Ti4TaNbMoAl9 (Pmmm)

Ti4TaNbMoAl9 was built from Ti4TaNb2Al9 (Pmmm; itself made from Ti4Nb3Al9 by substitution) by replacing 50% of the Nb by Mo in an ordered pattern.

Method
Structure relaxed by LDA in the program VASP. Also run on that structure: r2SCAN+rVV10 (VASP). Relaxed separately: the machine-learned potential MACE-MPA-0.

Computing times, on virtual CPUs of a shared server
Method | k-points | One run
LDA (VASP) | 6×6×4 | 2.6 min on 6 CPUs
r2SCAN+rVV10 (VASP) | 6×6×4 | 5.4 min on 8 CPUs
MACE-MPA-0 | n/a | under 1 s on 1 CPU
One run is the wall time to compute the 16-atom cell from scratch, at fixed geometry with those k-points, plus any analysis of its bands, orbitals and charges, which differs between methods.

The density of states is a broadened average over interpolated bands, and can be 20% or more from the value at the Fermi level itself.

Structure
data_Ti4TaNbMoAl9
_symmetry_space_group_name_H-M 'Pmmm'
_symmetry_Int_Tables_number 47
_cell_length_a 5.533
_cell_length_b 5.535
_cell_length_c 8.013
_cell_angle_alpha 90
_cell_angle_beta 90
_cell_angle_gamma 90
loop_
_atom_site_label
_atom_site_fract_x
_atom_site_fract_y
_atom_site_fract_z
Al1 0.5 0.5 0.5
Al2 0.2481 0.2484 0.2532
Ti1 0.5 0.5 0
Ti2 0 0 0
Ti3 0.5 0 0.5
Ti4 0 0.5 0.5
Mo1 0 0 0.5
Nb1 0.5 0 0
Ta1 0 0.5 0

Properties
Property | LDA | MACE-MPA-0 | r2SCAN+rVV10
Formation energy (eV/atom) | −0.354 | −0.355 | n/a
Volume per atom (Å³) | 15.34 | 15.99 | n/a
Bulk modulus (GPa) | n/a | 150 | n/a
Density of states within 0.4 eV of E_F (states/eV per atom) | 0.62 | n/a | 0.56

It has no band gap in LDA.

Stability
At 0 K, MACE-MPA-0 finds no imaginary vibration in a supercell of 64 atoms. Its LDA energy of mixing from Ti4TaNb2Al9 and Ti4TaMo2Al9 in the Pmmm structure is −10 meV/atom.